Relaxed structures: K2TaNbO6

Biaxial strain was applied to K2TaNbO6 in the (010) plane. Positive strain is tensile. The atoms and the rest of the lattice relaxed, so that the only stress is the imposed one.

K2TaNbO6 (Imm2), -2% biaxial strain in the (010) plane, relaxed in r2SCAN (doubtful: two programs disagree under PBEsol):
{"group": "Immm", "cell": {"a": 5.562, "b": 5.574, "c": 8.03}, "sites": [["K", "4j", 0, 0.5, 0.25], ["Nb", "2a", 0, 0, 0], ["O", "4i", 0, 0, 0.2505], ["O", "8n", 0.2499, 0.2499, 0], ["Ta", "2c", 0, 0, 0.5]]}

K2TaNbO6 (Imm2), -2% biaxial strain in the (010) plane, relaxed in PBEsol (doubtful: two programs disagree under PBEsol):
{"group": "Immm", "cell": {"a": 5.541, "b": 5.548, "c": 8.021}, "sites": [["K", "4j", 0, 0.5, 0.25], ["Nb", "2a", 0, 0, 0], ["O", "4i", 0, 0, 0.2504], ["O", "8n", 0.2497, 0.2498, 0], ["Ta", "2c", 0, 0, 0.5]]}

K2TaNbO6 (Imm2), -1% biaxial strain in the (010) plane, relaxed in r2SCAN (doubtful: two programs disagree under PBEsol):
{"group": "Imm2", "cell": {"a": 5.619, "b": 7.998, "c": 5.631}, "sites": [["K", "4d", 0, 0.25, 0.4785], ["Nb", "2a", 0, 0, 0.9788], ["O", "4c", 0.2498, 0.5, 0.7283], ["O", "4c", 0.2499, 0.5, 0.2281], ["O", "4d", 0, 0.2503, 0.9783], ["Ta", "2b", 0, 0.5, 0.9788]]}

K2TaNbO6 (Imm2), -1% biaxial strain in the (010) plane, relaxed in PBEsol (doubtful: two programs disagree under PBEsol):
{"group": "Imm2", "cell": {"a": 5.598, "b": 7.99, "c": 5.605}, "sites": [["K", "4d", 0, 0.25, 0.4785], ["Nb", "2a", 0, 0, 0.9785], ["O", "4c", 0.2499, 0, 0.7284], ["O", "4c", 0.2499, 0, 0.2282], ["O", "4d", 0, 0.2502, 0.9784], ["Ta", "2b", 0, 0.5, 0.9785]]}

K2TaNbO6 (Imm2), +1% biaxial strain in the (010) plane, relaxed in r2SCAN:
{"group": "Imm2", "cell": {"a": 5.733, "b": 7.921, "c": 5.745}, "sites": [["K", "4d", 0, 0.25, 0.4871], ["Nb", "2a", 0, 0, 0.0003], ["O", "4c", 0.246, 0.5, 0.2189], ["O", "4c", 0.2466, 0, 0.2196], ["O", "4d", 0, 0.25, 0.9666], ["Ta", "2b", 0, 0.5, 0.9993]]}

K2TaNbO6 (Imm2), +1% biaxial strain in the (010) plane, relaxed in PBEsol:
{"group": "Imm2", "cell": {"a": 5.711, "b": 7.914, "c": 5.718}, "sites": [["K", "4d", 0, 0.25, 0.4864], ["Nb", "2a", 0, 0, 0.9974], ["O", "4c", 0.2473, 0.5, 0.2204], ["O", "4c", 0.2475, 0, 0.2208], ["O", "4d", 0, 0.2498, 0.9674], ["Ta", "2b", 0, 0.5, 0.9966]]}

K2TaNbO6 (Imm2), +2% biaxial strain in the (010) plane, relaxed in r2SCAN:
{"group": "Imm2", "cell": {"a": 5.789, "b": 7.881, "c": 5.802}, "sites": [["K", "4d", 0, 0.2499, 0.4894], ["Nb", "2a", 0, 0, 0.0044], ["O", "4c", 0.2436, 0.5, 0.2175], ["O", "4c", 0.2443, 0, 0.2183], ["O", "4d", 0, 0.2499, 0.963], ["Ta", "2b", 0, 0.5, 0.0031]]}

K2TaNbO6 (Imm2), +2% biaxial strain in the (010) plane, relaxed in PBEsol:
{"group": "Imm2", "cell": {"a": 5.767, "b": 7.875, "c": 5.774}, "sites": [["K", "4d", 0, 0.2499, 0.489], ["Nb", "2a", 0, 0, 0.0022], ["O", "4c", 0.245, 0.5, 0.2187], ["O", "4c", 0.2453, 0, 0.2192], ["O", "4d", 0, 0.2497, 0.9634], ["Ta", "2b", 0, 0.5, 0.0011]]}

K2TaNbO6 (Imm2), +2% biaxial strain in the (010) plane, other dimensions held, relaxed in r2SCAN:
{"group": "Imm2", "cell": {"a": 5.789, "b": 7.959, "c": 5.802}, "sites": [["K", "4d", 0, 0.2499, 0.4891], ["Nb", "2a", 0, 0, 0.0037], ["O", "4c", 0.2439, 0.5, 0.2168], ["O", "4c", 0.2445, 0, 0.2175], ["O", "4d", 0, 0.2501, 0.9654], ["Ta", "2b", 0, 0.5, 0.0025]]}

K2TaNbO6 (Imm2), +2% biaxial strain in the (010) plane, other dimensions held, relaxed in PBEsol:
{"group": "Imm2", "cell": {"a": 5.767, "b": 7.953, "c": 5.774}, "sites": [["K", "4d", 0, 0.2499, 0.4886], ["Nb", "2a", 0, 0, 0.0013], ["O", "4c", 0.2454, 0.5, 0.2181], ["O", "4c", 0.2456, 0, 0.2185], ["O", "4d", 0, 0.2499, 0.966], ["Ta", "2b", 0, 0.5, 0.0003]]}
